Relaxed structures: BaWO4

In BaWO4, a fraction x of the Ba atoms was replaced by Sr. Every composition used one cell of 12 atoms with 2 of these sites, and the atoms and the lattice relaxed.

BaWO4 (I41/a), relaxed in WC (SIESTA):
{"group": "I4_1/a", "origin": 2, "cell": {"a": 5.609, "c": 12.624}, "sites": [["Ba", "4b", 0, 0.25, 0.625], ["O", "16f", 0.1286, 0.4825, 0.2047], ["W", "4a", 0, 0.25, 0.125]]}

BaSrW2O8 (I-4), relaxed in r2SCAN (VASP):
{"group": "I-4", "cell": {"a": 5.556, "c": 12.295}, "sites": [["Ba", "2a", 0, 0, 0], ["O", "8g", 0.1255, 0.2354, 0.4175], ["O", "8g", 0.1438, 0.7294, 0.8295], ["Sr", "2c", 0, 0.5, 0.25], ["W", "2b", 0, 0, 0.5], ["W", "2d", 0, 0.5, 0.75]]}

BaSrW2O8 (I-4), relaxed in mBEEF (VASP):
{"group": "I-4", "cell": {"a": 5.585, "c": 12.52}, "sites": [["Ba", "2a", 0, 0, 0], ["O", "8g", 0.1187, 0.2358, 0.4197], ["O", "8g", 0.1357, 0.7308, 0.8275], ["Sr", "2c", 0, 0.5, 0.25], ["W", "2b", 0, 0, 0.5], ["W", "2d", 0, 0.5, 0.75]]}

SrWO4 (I41/a), relaxed in mBEEF (VASP):
{"group": "I4_1/a", "origin": 2, "cell": {"a": 5.481, "c": 12.167}, "sites": [["O", "16f", 0.1347, 0.4859, 0.2058], ["Sr", "4b", 0, 0.25, 0.625], ["W", "4a", 0, 0.25, 0.125]]}
